Relaxed structures: TaWSSe3

One point defect at a time was put into TaWSSe3: S vacancy; W-on-Se antisite (site 1 of 3); Ta vacancy. The perfect cell has 24 atoms. Its lattice was held, and the atoms relaxed.

A neutral S vacancy in TaWSSe3 (P3m1), 24-atom cell, relaxed in rev-vdW-DF2 (VASP):
{"group": "P3m1", "cell": {"a": 6.688, "c": 12.789}, "sites": [["S", "3d", 0.5033, 0.0067, 0.8791], ["Se", "1a", 0, 0, 0.6509], ["Se", "1c", "2/3", "1/3", 0.117], ["Se", "1c", "2/3", "1/3", 0.3779], ["Se", "3d", 0.1661, 0.3323, 0.3782], ["Se", "3d", 0.1667, 0.3334, 0.1169], ["Se", "3d", 0.5003, 0.0007, 0.6144], ["Ta", "1c", "2/3", "1/3", 0.7529], ["Ta", "3d", 0.1854, 0.3709, 0.7545], ["W", "1a", 0, 0, 0.2474], ["W", "3d", 0.0001, 0.5, 0.2477]]}

A neutral W-on-Se antisite (site 1 of 3) in TaWSSe3 (P3m1), 24-atom cell, relaxed in rev-vdW-DF2 (VASP):
{"group": "P3m1", "cell": {"a": 6.688, "c": 12.789}, "sites": [["S", "1b", "1/3", "2/3", 0.8698], ["S", "3d", 0.3355, 0.1677, 0.8683], ["Se", "1a", 0, 0, 0.1194], ["Se", "1b", "1/3", "2/3", 0.6124], ["Se", "3d", 0.0007, 0.5003, 0.1245], ["Se", "3d", 0.0062, 0.5031, 0.3867], ["Se", "3d", 0.329, 0.1645, 0.6121], ["Ta", "1a", 0, 0, 0.7514], ["Ta", "3d", 0.0032, 0.5016, 0.748], ["W", "1a", 0, 0, 0.3993], ["W", "1b", "1/3", "2/3", 0.2531], ["W", "3d", 0.3185, 0.1592, 0.2585]]}

A neutral Ta vacancy in TaWSSe3 (P3m1), 24-atom cell, relaxed in rev-vdW-DF2 (VASP):
{"group": "P3m1", "cell": {"a": 6.688, "c": 12.789}, "sites": [["S", "1b", "1/3", "2/3", 0.881], ["S", "3d", 0.3263, 0.1631, 0.8775], ["Se", "1a", 0, 0, 0.1147], ["Se", "1a", 0, 0, 0.3756], ["Se", "1b", "1/3", "2/3", 0.6344], ["Se", "3d", 0.0011, 0.5005, 0.3753], ["Se", "3d", 0.3553, 0.1777, 0.6191], ["Se", "3d", 0.5001, 0.0001, 0.1141], ["Ta", "3d", 0.5085, 0.0171, 0.7665], ["W", "1b", "1/3", "2/3", 0.2443], ["W", "3d", 0.3335, 0.1668, 0.2449]]}
